Relaxed structures: NiGe

The amount of Fe in NiGe was varied, by putting it in place of one Ni atom in cells of 32, 16 and 8 atoms. In each cell the atoms and the lattice relaxed.

Fe substituting for Ni in NiGe (Pnma), 6.25% Fe, relaxed in PBEsol:
32
Lattice="-5.3307 0 -5.7815 5.3274 0 -5.7784 5.3291 -6.7947 0.0015" pbc="T T T"
Ni -0.052 -0.811 -10.457
Ni 2.625 -4.232 -9.762
Ge 0.989 -2.541 -9.169
Ge 6.368 -5.945 -9.137
Ge 4.31 -4.243 -8.168
Ge -1.019 -0.853 -8.169
Ni 2.698 -5.945 -7.568
Fe 8.026 -5.945 -7.561
Ni 2.694 -2.551 -7.58
Ni 5.347 -5.945 -6.875
Ni 0.037 -2.558 -6.879
Ni 5.366 -2.538 -6.877
Ge 6.993 -4.262 -6.295
Ge 1.659 -4.243 -6.262
Ge -3.67 -0.853 -6.263
Ge 1.664 -0.834 -6.296
Ge 3.676 -5.945 -5.264
Ge 8.956 -5.945 -5.326
Ge -1.647 -2.551 -5.288
Ge 3.682 -2.545 -5.286
Ni -0.05 -4.285 -4.677
Ni 5.312 -4.247 -4.686
Ni -0.017 -0.849 -4.688
Ni 2.635 -4.228 -3.992
Ni -2.694 -0.868 -3.994
Ni 2.627 -0.864 -3.982
Ge 6.355 -5.945 -3.39
Ge 0.991 -2.555 -3.389
Ge 4.302 -4.272 -2.381
Ge -1.027 -0.824 -2.383
Ni 2.696 -2.545 -1.8
Ni 5.383 -5.945 -1.091

Fe substituting for Ni in NiGe (Pnma), 12.5% Fe, relaxed in PBEsol:
16
Lattice="-5.3714 3.3298 -0.0057 5.3714 3.3298 0.0057 -0.0062 -3.3298 -5.8381" pbc="T T T"
Ge 3.663 0.832 -5.411
Ge -1.658 0.832 -5.343
Ni -0.032 -0.883 -4.723
Ni -0.032 2.548 -4.723
Ni -2.716 2.519 -4.035
Ni 2.655 2.476 -4.029
Ge -4.323 0.832 -3.363
Ge 1.002 0.832 -3.421
Ge -1.048 2.473 -2.425
Ge 4.323 2.522 -2.419
Fe -2.651 0.832 -1.802
Ni 2.705 0.832 -1.821
Ni 0.054 0.832 -1.103
Ni 0.02 4.162 -1.115
Ge -3.691 2.482 -0.488
Ge 1.68 2.513 -0.482

Fe substituting for Ni in NiGe (Pnma), 25% Fe, spin-polarized, relaxed in PBEsol:
8
Lattice="0 -3.2721 0 -5.3931 0 -0.0012 -0.0012 0 -5.905" pbc="T T T"
Ge -1.692 -2.454 -5.474
Ni -0.028 -0.818 -4.768
Ni -2.716 -0.818 -4.085
Ge -4.348 -2.454 -3.404
Ge -1.055 -0.818 -2.477
Fe -2.669 -2.454 -1.822
Ni -5.358 -2.454 -1.132
Ge -3.711 -0.818 -0.463

Fe substituting for Ni in NiGe (Pnma), 25% Fe, spin-polarized, relaxed in r2SCAN:
8
Lattice="0 -3.3476 0 -5.402 0 -0.0065 -0.0071 0 -5.8959" pbc="T T T"
Ge -1.691 -2.511 -5.444
Ni -0.034 -0.837 -4.749
Ni -2.72 -0.837 -4.084
Ge -4.363 -2.511 -3.424
Ge -1.045 -0.837 -2.469
Fe -2.675 -2.511 -1.825
Ni -5.376 -2.511 -1.147
Ge -3.732 -0.837 -0.469
